Tetragonal Pt5Mn from first principles

Pt5Mn was built from Pt5Cu (P4/mmm) by replacing Cu by Mn.

Our DFT code relaxed the cell in r2SCAN, with our DFT code's soft PAW datasets, plane waves to 500 eV, Gaussian smearing of 0.1 eV. A copy was also relaxed with the hybrid HSE06 (our DFT code) and PBEsol (our DFT code).

Computing times, on virtual CPUs of a shared AMD EPYC server
Method | k-points | One run
r2SCAN (our DFT code) | 14×14×4 | 2.1 min on 1 CPU
r2SCAN (VASP) | 14×14×4 | not given
PBEsol (our DFT code) | 14×14×4 | 91 s on 1 CPU
r2SCAN+SOC (VASP) | 14×14×4 | not given
r2SCAN (our DFT code, second run) | 14×14×4 | 70 s on 1 CPU
OFR2 (VASP) | 14×14×4 | not given
HSE06 (our DFT code) | 11×11×3 | 54 s on 8 CPUs
One run is the wall time to compute the 6-atom cell from scratch, at fixed geometry with those k-points, plus any analysis of its bands, orbitals and charges, which differs between methods.

r2SCAN tends to overstate a metal's moments. The formation energy's elemental references include antiferromagnetic fcc Mn. HSE06 tends to make a metal's bands too wide and its moments too large, so a GGA is often nearer to measurement. The density of states is a broadened average over interpolated bands, and can be 20% or more from the value at the Fermi level itself. Bulk Pt5Mn was computed with parallel spins. At its relaxed geometry under PBEsol, the lower of two antiparallel starts ends about 310 meV per magnetic atom lower, so the moment, gap and stability given are not the ground state's.

The crystal is tetragonal (P4/mmm). Its primitive cell in extended XYZ format, in Å:
6
Lattice="2.7811 0 0 0 2.7811 0 0 0 11.7443" pbc="T T T"
Mn 1.391 1.391 5.872
Pt 0 0 0
Pt 0 0 4.015
Pt 0 0 7.73
Pt 1.391 1.391 1.974
Pt 1.391 1.391 9.77

At 0 K, PBEsol finds no imaginary vibration at the zone centre.

Formation energy (eV/atom): r2SCAN gives −0.252, HSE06 gives −0.305, PBEsol gives −0.114
Spin moment per atom (μB): r2SCAN gives 0.60, HSE06 gives 0.53, PBEsol gives 0.58
Volume per atom (Å³): r2SCAN gives 15.14, HSE06 gives 15.19, PBEsol gives 14.70
Bulk modulus (GPa): r2SCAN gives 234, HSE06 gives 228, PBEsol gives 244
Density of states at E_F (states/eV per atom): r2SCAN gives 1.02, HSE06 gives 0.55, PBEsol gives 1.34

It has no band gap in r2SCAN, and the states at the Fermi level are mainly Pt d. It has none in HSE06 either.